Relaxed structures: Sr2YScAu4Zn4

In Sr2YScAu4Zn4, every Au atom was replaced by Cu, Pd or Ag. Each began in the structure of Sr2YScAu4Zn4, and the atoms and the lattice relaxed within its symmetry.

Sr2YScAu4Zn4 (C2/m), relaxed in HISS (doubtful: the result may have an error that comes from the set-up or the analysis):
{"group": "C2/m", "cell": {"a": 17.048, "b": 4.555, "c": 7.89, "beta": 117.45}, "sites": [["Au", "4i", 0.0986, 0.5, 0.9349], ["Au", "4i", 0.1012, 0, 0.4314], ["Sc", "2a", 0, 0, 0], ["Sr", "4i", 0.2483, 0, 0.2499], ["Y", "2d", 0, 0.5, 0.5], ["Zn", "4i", 0.0986, 0.5, 0.262], ["Zn", "4i", 0.1038, 0, 0.7749]]}

Sr2YScCu4Zn4 (C2/m), relaxed in PBEsol (doubtful: the result may have an error that comes from the set-up or the analysis):
{"group": "C2/m", "cell": {"a": 16.402, "b": 4.349, "c": 7.547, "beta": 117.39}, "sites": [["Cu", "4i", 0.0933, 0.5, 0.9306], ["Cu", "4i", 0.0963, 0, 0.425], ["Sc", "2a", 0, 0, 0], ["Sr", "4i", 0.2488, 0, 0.2506], ["Y", "2d", 0, 0.5, 0.5], ["Zn", "4i", 0.0962, 0.5, 0.2581], ["Zn", "4i", 0.1001, 0, 0.7729]]}

Sr2YScCu4Zn4 (C2/m), relaxed in HSE06 (doubtful: the result may have an error that comes from the set-up or the analysis):
{"group": "C2/m", "cell": {"a": 16.886, "b": 4.441, "c": 7.687, "beta": 117.0}, "sites": [["Cu", "4i", 0.0939, 0.5, 0.931], ["Cu", "4i", 0.0971, 0, 0.4254], ["Sc", "2a", 0, 0, 0], ["Sr", "4i", 0.2488, 0, 0.2506], ["Y", "2d", 0, 0.5, 0.5], ["Zn", "4i", 0.0961, 0.5, 0.257], ["Zn", "4i", 0.1006, 0, 0.7745]]}

Sr2YScCu4Zn4 (C2/m), relaxed in HISS (doubtful: the result may have an error that comes from the set-up or the analysis):
{"group": "C2/m", "cell": {"a": 16.865, "b": 4.439, "c": 7.713, "beta": 117.1}, "sites": [["Cu", "4i", 0.0932, 0.5, 0.9306], ["Cu", "4i", 0.0964, 0, 0.4246], ["Sc", "2a", 0, 0, 0], ["Sr", "4i", 0.2487, 0, 0.2506], ["Y", "2d", 0, 0.5, 0.5], ["Zn", "4i", 0.095, 0.5, 0.2557], ["Zn", "4i", 0.0998, 0, 0.7745]]}

Sr2YScPd4Zn4 (C2/m), relaxed in PBEsol (doubtful: the result may have an error that comes from the set-up or the analysis):
{"group": "C2/m", "cell": {"a": 16.606, "b": 4.431, "c": 7.642, "beta": 117.29}, "sites": [["Pd", "4i", 0.0899, 0.5, 0.9269], ["Pd", "4i", 0.0961, 0, 0.4253], ["Sc", "2a", 0, 0, 0], ["Sr", "4i", 0.2485, 0, 0.2499], ["Y", "2d", 0, 0.5, 0.5], ["Zn", "4i", 0.0989, 0.5, 0.2622], ["Zn", "4i", 0.1014, 0, 0.7719]]}

Sr2YScPd4Zn4 (C2/m), relaxed in HSE06 (doubtful: the result may have an error that comes from the set-up or the analysis):
{"group": "C2/m", "cell": {"a": 17.017, "b": 4.492, "c": 7.731, "beta": 116.86}, "sites": [["Pd", "4i", 0.0892, 0.5, 0.9262], ["Pd", "4i", 0.0958, 0, 0.4244], ["Sc", "2a", 0, 0, 0], ["Sr", "4i", 0.2486, 0, 0.2508], ["Y", "2d", 0, 0.5, 0.5], ["Zn", "4i", 0.0982, 0.5, 0.2611], ["Zn", "4i", 0.1017, 0, 0.7722]]}

Sr2YScPd4Zn4 (C2/m), relaxed in HISS (doubtful: the result may have an error that comes from the set-up or the analysis):
{"group": "C2/m", "cell": {"a": 17.06, "b": 4.481, "c": 7.737, "beta": 116.86}, "sites": [["Pd", "4i", 0.0898, 0.5, 0.9272], ["Pd", "4i", 0.0961, 0, 0.4251], ["Sc", "2a", 0, 0, 0], ["Sr", "4i", 0.2485, 0, 0.2512], ["Y", "2d", 0, 0.5, 0.5], ["Zn", "4i", 0.0975, 0.5, 0.2603], ["Zn", "4i", 0.1017, 0, 0.7724]]}

Sr2YScAg4Zn4 (C2/m), relaxed in HISS (doubtful: the result may have an error that comes from the set-up or the analysis):
{"group": "C2/m", "cell": {"a": 17.167, "b": 4.613, "c": 8.083, "beta": 117.89}, "sites": [["Ag", "4i", 0.0984, 0, 0.4352], ["Ag", "4i", 0.1008, 0.5, 0.9306], ["Sc", "2d", 0, 0.5, 0.5], ["Sr", "4i", 0.2482, 0.5, 0.749], ["Y", "2a", 0, 0, 0], ["Zn", "4i", 0.0954, 0, 0.7577], ["Zn", "4i", 0.1003, 0.5, 0.2722]]}

Sr2YScCu4Zn4 (C2/m), held on the lattice of Sr2YScAu4Zn4, relaxed in r2SCAN (doubtful: the result may have an error that comes from the set-up or the analysis):
{"group": "C2/m", "cell": {"a": 16.998, "b": 4.513, "c": 7.832, "beta": 117.42}, "sites": [["Cu", "4i", 0.0879, 0.5, 0.2493], ["Cu", "4i", 0.0902, 0, 0.7652], ["Sc", "2a", 0, 0, 0], ["Sr", "4i", 0.2483, 0, 0.2469], ["Y", "2d", 0, 0.5, 0.5], ["Zn", "4i", 0.0916, 0.5, 0.931], ["Zn", "4i", 0.0945, 0, 0.4185]]}

Sr2YScCu4Zn4 (C2/m), held on the lattice of Sr2YScAu4Zn4, relaxed in PBEsol (doubtful: the result may have an error that comes from the set-up or the analysis):
{"group": "C2/m", "cell": {"a": 16.684, "b": 4.494, "c": 7.812, "beta": 117.85}, "sites": [["Cu", "4i", 0.0883, 0.5, 0.2499], ["Cu", "4i", 0.09, 0, 0.764], ["Sc", "2a", 0, 0, 0], ["Sr", "4i", 0.2481, 0, 0.2467], ["Y", "2d", 0, 0.5, 0.5], ["Zn", "4i", 0.0916, 0.5, 0.9304], ["Zn", "4i", 0.0942, 0, 0.4194]]}

Sr2YScCu4Zn4 (C2/m), held on the lattice of Sr2YScAu4Zn4, relaxed in HSE06 (doubtful: the result may have an error that comes from the set-up or the analysis):
{"group": "C2/m", "cell": {"a": 17.065, "b": 4.556, "c": 7.906, "beta": 117.51}, "sites": [["Cu", "4i", 0.0881, 0.5, 0.9261], ["Cu", "4i", 0.0904, 0, 0.4156], ["Sc", "2a", 0, 0, 0], ["Sr", "4i", 0.2482, 0, 0.2494], ["Y", "2d", 0, 0.5, 0.5], ["Zn", "4i", 0.0908, 0.5, 0.2512], ["Zn", "4i", 0.0941, 0, 0.7698]]}

Sr2YScCu4Zn4 (C2/m), held on the lattice of Sr2YScAu4Zn4, relaxed in HISS (doubtful: the result may have an error that comes from the set-up or the analysis):
{"group": "C2/m", "cell": {"a": 17.051, "b": 4.555, "c": 7.891, "beta": 117.47}, "sites": [["Cu", "4i", 0.0875, 0.5, 0.9254], ["Cu", "4i", 0.0898, 0, 0.4145], ["Sc", "2a", 0, 0, 0], ["Sr", "4i", 0.2481, 0, 0.2493], ["Y", "2d", 0, 0.5, 0.5], ["Zn", "4i", 0.0897, 0.5, 0.2493], ["Zn", "4i", 0.0933, 0, 0.7691]]}
